Relaxed structures: Lu3InN4

The Lu and In atoms of Lu3InN4 were arranged in different patterns on the sites that they share. All patterns used one cell of 16 atoms with 8 of these sites, and the atoms and the lattice relaxed.

Lu3InN4 (C2/m), C2/m order with 42% unlike pairs, relaxed in PBEsol:
{"group": "C2/m", "cell": {"a": 10.967, "b": 3.334, "c": 5.756, "beta": 99.57}, "sites": [["In", "2a", 0, 0, 0], ["Lu", "2d", 0, 0.5, 0.5], ["Lu", "4i", 0.2489, 0.5, 0.2483], ["N", "4i", 0.1267, 0, 0.3826], ["N", "4i", 0.1275, 0.5, 0.8735]]}

Lu3InN4 (C2/m), C2/m order with 46% unlike pairs, relaxed in PBEsol:
{"group": "C2/m", "cell": {"a": 11.539, "b": 6.626, "c": 5.768, "beta": 109.55}, "sites": [["In", "4i", 0.1251, 0, 0.7449], ["Lu", "4i", 0.1262, 0.5, 0.7528], ["Lu", "8j", 0.1246, 0.248, 0.2495], ["N", "2a", 0, 0, 0], ["N", "2b", 0, 0.5, 0], ["N", "4e", 0.25, 0.25, 0], ["N", "4h", 0, 0.2532, 0.5], ["N", "4i", 0.2475, 0.5, 0.5074]]}

Lu3InN4 (Cmmm), relaxed in PBEsol:
{"group": "Cmmm", "cell": {"a": 6.593, "b": 9.452, "c": 3.331}, "sites": [["In", "2a", 0, 0, 0], ["Lu", "2b", 0, 0.5, 0], ["Lu", "4f", 0.25, 0.25, 0.5], ["N", "4h", 0.2477, 0.5, 0.5], ["N", "4i", 0, 0.2558, 0]]}
